Relaxed structures: MnFeNi6

In MnFeNi6, every Ni atom was replaced by Co, Pd or Pt. Each began in the structure of MnFeNi6, and the atoms and the lattice relaxed within its symmetry.

MnFeNi6 (P4/mmm), spin-polarized, relaxed in PBE (VASP):
{"group": "P4/mmm", "cell": {"a": 3.559, "c": 7.116}, "sites": [["Fe", "1a", 0, 0, 0], ["Mn", "1b", 0, 0, 0.5], ["Ni", "1c", 0.5, 0.5, 0], ["Ni", "1d", 0.5, 0.5, 0.5], ["Ni", "4i", 0, 0.5, 0.2457]]}

MnFeCo6 (P4/mmm), spin-polarized, relaxed in PBE (VASP):
{"group": "P4/mmm", "cell": {"a": 3.538, "c": 7.05}, "sites": [["Co", "1c", 0.5, 0.5, 0], ["Co", "1d", 0.5, 0.5, 0.5], ["Co", "4i", 0, 0.5, 0.2491], ["Fe", "1a", 0, 0, 0], ["Mn", "1b", 0, 0, 0.5]]}

MnFePd6 (P4/mmm), spin-polarized, relaxed in PBE (VASP):
{"group": "P4/mmm", "cell": {"a": 3.903, "c": 7.804}, "sites": [["Fe", "1a", 0, 0, 0], ["Mn", "1b", 0, 0, 0.5], ["Pd", "1c", 0.5, 0.5, 0], ["Pd", "1d", 0.5, 0.5, 0.5], ["Pd", "4i", 0, 0.5, 0.246]]}

MnFePt6 (P4/mmm), spin-polarized, relaxed in PBE (VASP):
{"group": "P4/mmm", "cell": {"a": 3.916, "c": 7.844}, "sites": [["Fe", "1a", 0, 0, 0], ["Mn", "1b", 0, 0, 0.5], ["Pt", "1c", 0.5, 0.5, 0], ["Pt", "1d", 0.5, 0.5, 0.5], ["Pt", "4i", 0, 0.5, 0.247]]}

MnFePt6 (P4/mmm), held on the lattice of MnFeNi6, spin-polarized, relaxed in PBE (VASP):
{"group": "P4/mmm", "cell": {"a": 3.559, "c": 7.116}, "sites": [["Fe", "1a", 0, 0, 0], ["Mn", "1b", 0, 0, 0.5], ["Pt", "1c", 0.5, 0.5, 0], ["Pt", "1d", 0.5, 0.5, 0.5], ["Pt", "4i", 0, 0.5, 0.2491]]}
